Tetragonal NiAg6Zn from first principles

NiAg6Zn was modelled from NiCu6Zn (P4/mmm) by replacing Cu by Ag.

r2SCAN: meta-GGA DFT (VASP), gave the structure
PBEsol: plane-wave DFT (VASP), relaxed for itself
MACE-MPA-0: machine-learned potential, relaxed for itself

Computing times, on virtual CPUs of a shared Intel Xeon server
Method | k-points | One run
r2SCAN (VASP) | 7×7×10 | not given
r2SCAN (GPAW) | 7×7×10 | 5.1 min on 8 CPUs
PBEsol (VASP) | 7×7×10 | not given
mBEEF (VASP) | 7×7×10 | not given
MACE-MPA-0 | n/a | under 1 s on 1 CPU
PBEsol+DMFT (w2dynamics) | 10×6×6 | not given
One run is the wall time to compute the 8-atom cell from scratch, at fixed geometry with those k-points, plus any analysis of its bands, orbitals and charges, which differs between methods. DMFT's k-points and times are for primitive cells, which can have fewer atoms, and one run covers its bands and all the iterations of its loop.

The properties listed below are for a state with no moment on Ni. The density of states is a broadened average over interpolated bands, and can be 20% or more from the value at the Fermi level itself.

The crystal is tetragonal, P4/mmm (No. 123), with a = 5.673 Å, c = 3.977 Å. Its sites are Ni 1a (0, 0, 0); Ag 2f (0, 1/2, 0), 4k (0.247, 0.247, 1/2); Zn 1c (1/2, 1/2, 0).

Property | r2SCAN | PBEsol | MACE-MPA-0
Formation energy (eV/atom) | 0.095 | 0.064 | 0.079
Volume per atom (Å³) | 16.00 | 15.48 | 16.69
Bulk modulus (GPa) | n/a | n/a | 87
Density of states within 0.4 eV of E_F (states/eV per atom) | 0.38 | 0.40 | n/a

It has no band gap in r2SCAN. Dynamical mean-field theory (PBEsol+DMFT in w2dynamics; U = 8.5 eV and J = 0.93 eV on Ni d) describes the paramagnet at 600 K. Such results depend on U and J. The paramagnet is a Fermi liquid. It has a mass enhancement of 2.0 and no large unscreened d moment.

At 0 K, MACE-MPA-0 finds no imaginary vibration in a supercell of 64 atoms. In r2SCAN it is unstable against its elements.